Relaxed structures: Cd5S2Se2Te

Films of Cd5S2Se2Te with (100) faces were cut to different thicknesses. Each has the bulk's composition, and bare surfaces. Indices refer to the conventional cell of the ordered crystal (I-4m2). The in-plane lattice was held at the bulk's, and all atoms relaxed.

The (100) surface of Cd5S2Se2Te (I-4m2), 4.3 Å film, relaxed in r2SCAN (VASP):
20
Lattice="4.3486 0 0 0 30.2715 0 0 0 15.1538" pbc="T T F"
Te 0 22.501 5.823
Se 0 4.497 6.159
Se 0 10.173 6.192
S 0 16.505 6.673
S 0 28.395 6.702
Cd 2.174 3.365 7.037
Cd 2.174 21.364 7.086
Cd 2.174 9.24 7.299
Cd 2.174 15.451 7.32
Cd 2.174 27.433 7.491
Cd 0 12.297 7.663
Cd 0 0.315 7.834
Cd 0 24.376 7.854
Cd 0 6.229 8.068
Cd 0 18.501 8.117
S 2.174 1.37 8.481
S 2.174 13.26 8.451
Se 2.174 19.633 8.995
Se 2.174 25.308 8.961
Te 2.174 7.365 9.331

The (100) surface of Cd5S2Se2Te (I-4m2), 4.3 Å film, relaxed in PBEsol (VASP):
20
Lattice="4.3073 0 0 0 30.0683 0 0 0 15.1538" pbc="T T F"
Te 0 22.35 5.835
Se 0 4.462 6.159
Se 0 10.119 6.197
S 0 16.394 6.656
S 0 28.216 6.679
Cd 2.154 3.333 7.052
Cd 2.154 21.214 7.095
Cd 2.154 9.18 7.306
Cd 2.154 15.342 7.32
Cd 2.154 27.251 7.476
Cd 0 12.217 7.678
Cd 0 0.307 7.834
Cd 0 24.214 7.848
Cd 0 6.18 8.059
Cd 0 18.367 8.102
S 2.154 1.36 8.498
S 2.154 13.182 8.475
Se 2.154 19.496 8.995
Se 2.154 25.153 8.957
Te 2.154 7.316 9.319

The (100) surface of Cd5S2Se2Te (I-4m2), 6.5 Å film, relaxed in r2SCAN (VASP):
30
Lattice="4.3486 0 0 0 30.2715 0 0 0 17.3076" pbc="T T F"
Te 0 22.76 6.135
Se 0 4.281 6.335
Se 0 10.863 6.292
S 0 16.48 6.446
S 0 28.779 6.429
Cd 2.174 9.568 6.847
Cd 2.174 3.011 6.928
Cd 2.174 15.356 6.914
Cd 2.174 21.279 6.894
Cd 2.174 27.648 6.892
S 2.174 1.174 8.654
Cd 0 5.598 8.654
Te 2.174 7.43 8.654
Cd 0 12.099 8.654
S 2.174 13.523 8.654
Cd 0 17.76 8.654
Se 2.174 19.341 8.654
Cd 0 24.084 8.654
Se 2.174 25.689 8.654
Cd 0 30.029 8.654
Cd 2.174 3.011 10.379
Cd 2.174 15.356 10.394
Cd 2.174 21.279 10.413
Cd 2.174 27.648 10.416
Cd 2.174 9.568 10.461
S 0 16.48 10.862
S 0 28.779 10.879
Se 0 4.281 10.973
Se 0 10.863 11.016
Te 0 22.76 11.173

The (100) surface of Cd5S2Se2Te (I-4m2), 6.5 Å film, relaxed in PBEsol (VASP):
30
Lattice="4.3073 0 0 0 30.0683 0 0 0 17.3076" pbc="T T F"
Te 0 22.613 6.15
Se 0 4.269 6.338
Se 0 10.79 6.301
S 0 28.595 6.438
S 0 16.376 6.452
Cd 2.154 9.498 6.882
Cd 2.154 15.256 6.949
Cd 2.154 21.14 6.926
Cd 2.154 27.467 6.927
Cd 2.154 3.005 6.961
S 2.154 1.166 8.654
Cd 0 5.55 8.654
Te 2.154 7.365 8.654
Cd 0 11.999 8.654
S 2.154 13.417 8.654
Cd 0 17.627 8.654
Se 2.154 19.201 8.654
Cd 0 23.906 8.654
Se 2.154 25.502 8.654
Cd 0 29.821 8.654
Cd 2.154 3.005 10.347
Cd 2.154 9.498 10.426
Cd 2.154 15.256 10.359
Cd 2.154 21.14 10.382
Cd 2.154 27.467 10.381
S 0 16.376 10.856
S 0 28.595 10.869
Se 0 4.269 10.969
Se 0 10.79 11.007
Te 0 22.613 11.157

The (100) surface of Cd5S2Se2Te (I-4m2), 8.6 Å film, relaxed in r2SCAN (VASP):
40
Lattice="4.3486 0 0 0 30.2715 0 0 0 19.4615" pbc="T T F"
Te 0 22.661 6.067
Se 0 4.191 6.206
Se 0 10.923 6.21
S 0 28.816 6.401
S 0 16.453 6.47
Cd 2.174 9.674 6.883
Cd 2.174 3.046 7.04
Cd 2.174 27.739 6.992
Cd 2.174 15.392 7.09
Cd 2.174 21.321 7.093
Cd 0 5.754 8.306
Cd 0 24.219 8.388
Cd 0 12.166 8.529
Cd 0 17.881 8.539
Cd 0 30.15 8.537
Te 2.174 7.513 8.628
Se 2.174 25.756 8.7
S 2.174 1.251 8.774
S 2.174 13.54 8.784
Se 2.174 19.404 8.847
Se 0 4.268 10.614
S 0 16.386 10.687
S 0 28.676 10.678
Se 0 10.621 10.761
Te 0 22.649 10.834
Cd 2.174 2.745 10.923
Cd 2.174 15.014 10.924
Cd 2.174 27.301 10.932
Cd 2.174 9.083 11.073
Cd 2.174 20.89 11.156
Cd 0 0.256 12.371
Cd 0 6.185 12.368
Cd 0 18.182 12.422
Cd 0 12.604 12.469
Cd 0 24.81 12.578
S 2.174 1.318 12.991
S 2.174 13.681 13.061
Se 2.174 19.327 13.256
Se 2.174 26.059 13.251
Te 2.174 7.525 13.395

The (100) surface of Cd5S2Se2Te (I-4m2), 8.6 Å film, relaxed in PBEsol (VASP):
40
Lattice="4.3073 0 0 0 30.0683 0 0 0 19.4615" pbc="T T F"
Te 0 22.513 6.081
Se 0 4.177 6.227
Se 0 10.839 6.228
S 0 28.629 6.423
S 0 16.348 6.487
Cd 2.154 9.597 6.927
Cd 2.154 27.558 7.039
Cd 2.154 3.041 7.085
Cd 2.154 15.298 7.139
Cd 2.154 21.186 7.12
Cd 0 5.714 8.324
Cd 0 24.048 8.392
Cd 0 12.072 8.533
Cd 0 17.76 8.543
Cd 0 29.946 8.549
Te 2.154 7.457 8.659
Se 2.154 25.573 8.715
S 2.154 1.244 8.79
S 2.154 13.44 8.795
Se 2.154 19.277 8.855
Se 0 4.242 10.607
Se 0 10.539 10.746
S 0 16.278 10.672
S 0 28.475 10.667
Te 0 22.491 10.803
Cd 2.154 2.726 10.918
Cd 2.154 14.912 10.912
Cd 2.154 27.106 10.929
Cd 2.154 9.013 11.07
Cd 2.154 20.748 11.137
Cd 0 0.264 12.323
Cd 0 6.152 12.342
Cd 0 12.524 12.422
Cd 0 18.075 12.376
Cd 0 24.631 12.534
S 2.154 1.314 12.975
S 2.154 13.595 13.038
Se 2.154 19.211 13.235
Se 2.154 25.873 13.233
Te 2.154 7.479 13.38
